Computed properties of MnFe3Ni8 (Fmmm)

The starting structure is that of Ni3Fe (I4/mmm), with 1/9 of the Ni replaced by Mn in one ordered arrangement.

How was it computed?
PBEsol: plane-wave DFT, gave the structure
HSE06: hybrid DFT, at the PBEsol geometry
MACE-MPA-0: machine-learned potential, relaxed for itself

Computing times, on virtual CPUs of a shared AMD EPYC server
Method | k-points | One run
PBEsol | 8×8×8 | 1.7 min on 2 CPUs
r2SCAN | 8×8×8 | 1.7 min on 2 CPUs
HSE06 | 8×8×8 | 2.5 min on 16 CPUs
MACE-MPA-0 | n/a | under 1 s on 1 CPU
PBEsol+DMFT (w2dynamics) | 8×8×8 | not given
One run is the wall time to compute the 12-atom cell from scratch, at fixed geometry with those k-points, plus any analysis of its bands, orbitals and charges, which differs between methods. DMFT's k-points and times are for primitive cells, which can have fewer atoms, and one run covers its bands and all the iterations of its loop.

The formation energy's elemental references include antiferromagnetic fcc Mn. HSE06 tends to make a metal's bands too wide and its moments too large, so a GGA is often nearer to measurement. The spins were started parallel, and another order may lie lower. The k-mesh alone can make changes of about 3% in the density of states, so its trend here is hardly resolved.

Where are the atoms?
The crystal is orthorhombic (Fmmm). Its primitive cell in extended XYZ format, in Å:
12
Lattice="0 3.4928 -2.4716 0 3.4928 2.4716 7.4714 0 -2.4716" pbc="T T T"
Mn 0 3.493 0
Fe 0 0 0
Fe 2.562 3.493 0
Fe 4.909 3.493 -2.472
Ni 1.266 1.746 -1.236
Ni 1.266 5.239 -1.236
Ni 2.473 3.493 -2.472
Ni 3.736 5.239 -1.236
Ni 3.736 1.746 -1.236
Ni 4.999 3.493 0
Ni 6.206 1.746 -1.236
Ni 6.206 5.239 -1.236

What is known of its stability?
At 0 K, PBEsol finds no imaginary vibration at the zone centre.

What does the calculation predict?
Method | Formation energy (eV/atom) | Spin moment per atom (μB) | Volume per atom (Å³) | Bulk modulus (GPa)
PBEsol | −0.037 | 1.32 | 10.75 | 203
HSE06 | n/a | 1.60 | n/a | n/a
MACE-MPA-0 | −0.063 | n/a | 11.30 | 186

It has no band gap in PBEsol, and the states at the Fermi level are mainly Ni d and Fe d. It has none in HSE06 either. Dynamical mean-field theory (PBEsol+DMFT in w2dynamics; U = 6.6 eV and J = 0.82 eV on Fe d; U = 6 eV and J = 0.76 eV on Mn d; U = 8.5 eV and J = 0.93 eV on Ni d) describes the paramagnet at 600 K. Such results depend on U and J. The paramagnet is a bad metal, in which d electrons of Mn and Fe scatter too strongly to form quasiparticles, so it has no mass enhancement. It has unscreened d moments of up to 3.1 μB.